Relaxed structures: SrTiO3

In SrTiO3, one Sr atom in 8 was replaced by Gd or Er. All runs used one cell of 40 atoms, in which the atoms and the lattice relaxed.

Gd substituting for Sr in SrTiO3 (I4/mcm), 1 in 8, spin-polarized, relaxed in PBEsol (VASP):
{"group": "I-4m2", "cell": {"a": 7.739, "c": 15.664}, "sites": [["Gd", "2d", 0, 0.5, 0.75], ["O", "8g", 0.2453, 0.2453, 0.5], ["O", "8h", 0.2397, 0.2603, 0.75], ["O", "8i", 0, 0.2165, 0.3725], ["O", "8i", 0, 0.2179, 0.8773], ["O", "8i", 0, 0.28, 0.1273], ["O", "8i", 0, 0.2947, 0.6295], ["Sr", "2a", 0, 0, 0], ["Sr", "2b", 0, 0, 0.5], ["Sr", "2c", 0, 0.5, 0.25], ["Sr", "4e", 0, 0, 0.2483], ["Sr", "4f", 0, 0.5, 0.0005], ["Ti", "16j", 0.2491, 0.2505, 0.8749]]}
